Hexagonal Ga2SbF from first principles

This crystal was derived from Ga2SbCl (P-6m2; itself made from GaSe by substitution) by replacing Cl by F.

Method
The geometry is from rev-vdW-DF2 (VASP, 520 eV cutoff) under symmetry constraints.

Computing times, on virtual CPUs of a shared server
Method | k-points | One run
rev-vdW-DF2 (VASP) | 12×12×2 | 2.1 min on 8 CPUs
One run is the wall time to compute the 8-atom cell from scratch, at fixed geometry with those k-points, plus any analysis of its bands, orbitals and charges, which differs between methods.

A machine-learned potential finds that this structure, once disturbed, distorts and gains at least 164 meV per atom. The density of states is a broadened average over interpolated bands, and can be 20% or more from the value at the Fermi level itself.

Structure
The crystal is hexagonal (P-6m2). Its primitive cell in extended XYZ format, in Å:
8
Lattice="3.641 0 0 -1.8205 3.1532 0 0 0 17.3645" pbc="T T T"
F 1.821 1.051 14.613
F 1.821 1.051 2.752
Ga 0 0 1.866
Ga 0 0 15.499
Ga 1.821 1.051 7.46
Ga 1.821 1.051 9.904
Sb 0 2.102 11.657
Sb 0 2.102 5.708

Properties
Method | Formation energy (eV/atom) | Volume per atom (Å³) | Density of states at E_F (states/eV per atom)
rev-vdW-DF2 | −0.646 | 24.92 | 0.20

It has no band gap in rev-vdW-DF2, and the states at the Fermi level are mainly Sb p and Ga p. Local-orbital LDA in the program SIESTA disagrees on the volume per atom, giving 22.76 Å³.